Relaxed structures: FeCdIn8

Shear strain was applied to FeCdIn8 between [010] and [100]. The strain is the decrease of the right angle between them, in hundredths of a radian. Indices refer to the conventional cell of the ordered crystal (C222). Only the atoms relaxed in the strained cells.

FeCdIn8 (C222), +1.8% shear strain between [010] and [100], spin-polarized, relaxed in PBEsol (VASP):
{"group": "P2", "cell": {"a": 6.23, "b": 6.661, "c": 6.334, "beta": 113.47}, "sites": [["Cd", "1c", 0.5, 0.4986, 0], ["Fe", "1b", 0, 0.0008, 0.5], ["In", "2e", 0.0505, 0.3031, 0.2492], ["In", "2e", 0.2084, 0.8588, 0.9354], ["In", "2e", 0.2483, 0.6961, 0.4487], ["In", "2e", 0.4389, 0.1423, 0.7077]]}

FeCdIn8 (C222), +3.6% shear strain between [010] and [100], spin-polarized, relaxed in PBEsol (VASP):
{"group": "P2", "cell": {"a": 6.178, "b": 6.661, "c": 6.386, "beta": 113.48}, "sites": [["Cd", "1c", 0.5, 0.4973, 0], ["Fe", "1b", 0, 0.0017, 0.5], ["In", "2e", 0.0494, 0.3026, 0.2476], ["In", "2e", 0.2084, 0.8596, 0.9335], ["In", "2e", 0.2472, 0.6956, 0.4487], ["In", "2e", 0.4409, 0.1428, 0.707]]}

FeCdIn8 (C222), +5.4% shear strain between [010] and [100], spin-polarized, relaxed in PBEsol (VASP):
{"group": "P2", "cell": {"a": 6.127, "b": 6.661, "c": 6.438, "beta": 113.5}, "sites": [["Cd", "1c", 0.5, 0.4961, 0], ["Fe", "1b", 0, 0.0026, 0.5], ["In", "2e", 0.0478, 0.3024, 0.2461], ["In", "2e", 0.2083, 0.8602, 0.9315], ["In", "2e", 0.2462, 0.6949, 0.4493], ["In", "2e", 0.4429, 0.1432, 0.7065]]}
